Crystal record: AgLuZn (P-62m)

AgLuZn was modelled from MgLaZn (P-62m) by replacing La by Lu, then replacing Mg by Ag.

Method
PBEsol: plane-wave DFT, gave the structure
HSE06: hybrid DFT, relaxed for itself
SevenNet-l3i5: machine-learned potential, relaxed for itself
r2SCAN: meta-GGA DFT, relaxed for itself

Computing times, on virtual CPUs of a shared AMD EPYC server
Method | k-points | One run
PBEsol | 5×5×7 | 42 s on 1 CPU
r2SCAN | 5×5×7 | 52 s on 1 CPU
HISS | 5×5×7 | 85 s on 8 CPUs
HSE06 | 5×5×7 | 88 s on 8 CPUs
SevenNet-l3i5 | n/a | under 1 s on 1 CPU
One run is the wall time to compute the 9-atom cell from scratch, at fixed geometry with those k-points, plus any analysis of its bands, orbitals and charges, which differs between methods.

HSE06 tends to make a metal's bands too wide and its moments too large, so a GGA is often nearer to measurement. The density of states is a broadened average over interpolated bands, and can be 20% or more from the value at the Fermi level itself.

Structure
data_AgLuZn
_symmetry_space_group_name_H-M 'P-62m'
_symmetry_Int_Tables_number 189
_cell_length_a 7.196
_cell_length_b 7.196
_cell_length_c 3.803
_cell_angle_alpha 90
_cell_angle_beta 90
_cell_angle_gamma 120
loop_
_atom_site_label
_atom_site_fract_x
_atom_site_fract_y
_atom_site_fract_z
Ag1 0 0.2536 0.5
Zn1 0 0 0
Zn2 0.3333 0.6667 0.5
Lu1 0 0.5902 0

Stability
At 0 K, PBEsol finds no imaginary vibration at the zone centre.

Properties
Property | PBEsol | HSE06 | SevenNet-l3i5 | r2SCAN
Formation energy (eV/atom) | −0.319 | −0.307 | −0.341 | −0.323
Volume per atom (Å³) | 18.95 | 20.23 | 20.14 | 19.46
Bulk modulus (GPa) | 90 | n/a | 77 | 87
Density of states at E_F (states/eV per atom) | 0.59 | 0.48 | n/a | 0.55
Shear modulus (GPa) | 39 | n/a | 20 | 38
Debye temperature from elasticity (K) | 243 | n/a | 179 | 242
Highest phonon at Γ (cm⁻¹) | 187 | 171 | 149 | 178

It has no band gap in PBEsol. It has none in HISS or HSE06 either. With 7×7×10 k-points in place of 5×5×7, PBEsol gives a density of states at E_F of 0.64 states/eV per atom.